Orthorhombic FePt2Ni9 from first principles

The starting structure is that of PtNi3 (Pm-3m), with 1/3 of the Pt replaced by Fe in one ordered arrangement.

VASP relaxed the cell in PBE, with PBE PAW potentials (Fe, Ni, Pt), a 450 eV cutoff, Gaussian smearing of 0.1 eV. A copy was also relaxed with the machine-learned potential SevenNet-0.

Computing times, on virtual CPUs of a shared server
Method | k-points | One run
PBE (VASP) | 6×6×8 | 3.1 min on 12 CPUs
SevenNet-0 | n/a | under 1 s on 1 CPU
One run is the wall time to compute the 12-atom cell from scratch, at fixed geometry with those k-points, plus any analysis of its bands, orbitals and charges, which differs between methods.

The density of states is a broadened average over interpolated bands, and can be 20% or more from the value at the Fermi level itself. The spins were started parallel, and another order may lie lower.

data_FePt2Ni9
_symmetry_space_group_name_H-M 'Cmmm'
_symmetry_Int_Tables_number 65
_cell_length_a 5.13
_cell_length_b 15.375
_cell_length_c 3.607
_cell_angle_alpha 90
_cell_angle_beta 90
_cell_angle_gamma 90
loop_
_atom_site_label
_atom_site_fract_x
_atom_site_fract_y
_atom_site_fract_z
Fe1 0 0 0
Ni1 0.2424 0.0799 0.5
Ni2 0 0.5 0
Ni3 0 0.1625 0
Ni4 0.25 0.25 0.5
Pt1 0 0.3337 0

Property | PBE | SevenNet-0
Formation energy (eV/atom) | −0.072 | −0.012
Spin moment per atom (μB) | 0.80 | n/a
Volume per atom (Å³) | 11.85 | 11.72
Bulk modulus (GPa) | n/a | 210
Density of states within 0.4 eV of E_F (states/eV per atom) | 1.29 | n/a

It has no band gap in PBE, and the states at the Fermi level are mainly Ni d.

At 0 K, SevenNet-0 finds no imaginary vibration in a supercell of 24 atoms.